Relaxed structures: GeO2

The amount of F in GeO2 was varied, by putting it in place of one O atom in cells of 24, 12 and 6 atoms. In each cell the atoms and the lattice relaxed.

GeO2 (P42/mnm), relaxed in WC (Quantum ESPRESSO):
{"group": "P4_2/mnm", "cell": {"a": 4.434, "c": 2.89}, "sites": [["Ge", "2a", 0, 0, 0], ["O", "4f", 0.1937, 0.8063, 0.5]]}

F substituting for O in GeO2 (P42/mnm), 6.25% F, relaxed in r2SCAN (VASP):
{"group": "Imm2", "cell": {"a": 6.259, "b": 11.696, "c": 6.363}, "sites": [["F", "2a", 0, 0, 0.7973], ["Ge", "2a", 0, 0, 0.473], ["Ge", "2b", 0, 0.5, 0.5004], ["Ge", "4d", 0, 0.1338, 0.0122], ["Ge", "4d", 0, 0.2501, 0.5049], ["Ge", "4d", 0, 0.3776, 0.0007], ["O", "2a", 0, 0, 0.1811], ["O", "2b", 0, 0.5, 0.1953], ["O", "2b", 0, 0.5, 0.8057], ["O", "4d", 0, 0.2514, 0.8082], ["O", "4d", 0, 0.2542, 0.1991], ["O", "8e", 0.1929, 0.1236, 0.499], ["O", "8e", 0.1967, 0.3754, 0.5002]]}

F substituting for O in GeO2 (P42/mnm), 6.25% F, relaxed in PBEsol (GPAW):
{"group": "Imm2", "cell": {"a": 6.285, "b": 11.745, "c": 6.387}, "sites": [["F", "2a", 0, 0, 0.7986], ["Ge", "2a", 0, 0, 0.4734], ["Ge", "2b", 0, 0.5, 0.5004], ["Ge", "4d", 0, 0.1336, 0.0117], ["Ge", "4d", 0, 0.2501, 0.5048], ["Ge", "4d", 0, 0.3775, 0.0008], ["O", "2a", 0, 0, 0.1807], ["O", "2b", 0, 0.5, 0.1953], ["O", "2b", 0, 0.5, 0.8059], ["O", "4d", 0, 0.2515, 0.8083], ["O", "4d", 0, 0.2542, 0.1989], ["O", "8e", 0.1927, 0.1236, 0.4992], ["O", "8e", 0.1963, 0.3754, 0.5]]}

F substituting for O in GeO2 (P42/mnm), 12.5% F, relaxed in r2SCAN (VASP):
12
Lattice="4.5185 2.9608 0.0897 -0.0897 2.9608 -4.5185 -4.5185 2.9608 -0.0897" pbc="T T T"
O 0.776 4.441 -3.652
F 0.827 7.402 -3.601
O -1.43 2.954 -3.165
O -1.43 5.928 -3.165
Ge 2.16 4.441 -2.269
Ge -2.168 4.441 -2.168
O -3.165 2.954 -1.43
O 1.354 2.968 -1.341
O -0.929 1.48 -0.929
O -0.843 4.441 -0.843
Ge -0.06 2.888 -0.06
Ge 4.459 3.034 0.03

F substituting for O in GeO2 (P42/mnm), 12.5% F, relaxed in PBEsol (GPAW):
12
Lattice="4.533 2.9695 0.0836 -0.0836 2.9695 -4.533 -4.533 2.9695 -0.0836" pbc="T T T"
O 0.784 4.454 -3.665
F 0.836 7.424 -3.613
O -1.434 2.966 -3.171
O -1.434 5.942 -3.171
Ge 2.174 4.454 -2.275
Ge -2.177 4.454 -2.177
O -3.171 2.966 -1.434
O 1.362 2.973 -1.351
O -0.933 1.485 -0.933
O -0.843 4.454 -0.843
Ge -0.057 2.898 -0.057
Ge 4.476 3.041 0.027

F substituting for O in GeO2 (P42/mnm), 25% F, relaxed in r2SCAN (VASP) (doubtful):
6
Lattice="0 2.936 0 4.7125 0 0.2239 -0.2239 0 -4.7125" pbc="T T T"
F 0.962 1.468 -3.527
O 3.138 0 -3.079
Ge 2.273 1.468 -2.216
O 1.409 0 -1.35
O 3.658 1.468 -0.831
Ge 4.495 0 0.006

F substituting for O in GeO2 (P42/mnm), 25% F, relaxed in PBEsol (GPAW):
6
Lattice="0 2.9582 0 4.687 0 0.1696 -0.1696 0 -4.687" pbc="T T T"
F 0.942 1.479 -3.575
O 3.147 0 -3.106
Ge 2.296 1.479 -2.222
O 1.411 0 -1.371
O 3.671 1.479 -0.847
Ge 4.514 0 -0.004

F substituting for O in GeO2 (P42/mnm), 25% F, relaxed in WC (Quantum ESPRESSO):
6
Lattice="0 2.9596 0 4.7012 0 0.1795 -0.1795 0 -4.7012" pbc="T T T"
F 0.947 1.48 -3.574
O 3.152 0 -3.105
Ge 2.295 1.48 -2.227
O 1.416 0 -1.37
O 3.678 1.48 -0.844
Ge 4.517 0 -0.005

F substituting for O in GeO2 (P42/mnm), 25% F, relaxed in r2SCAN+D3(BJ) (GPAW):
6
Lattice="0 2.9256 0 4.6854 0 0.2048 -0.2048 0 -4.6854" pbc="T T T"
F 0.956 1.463 -3.525
O 3.13 0 -3.077
Ge 2.27 1.463 -2.211
O 1.403 0 -1.351
O 3.645 1.463 -0.836
Ge 4.483 0 0.002
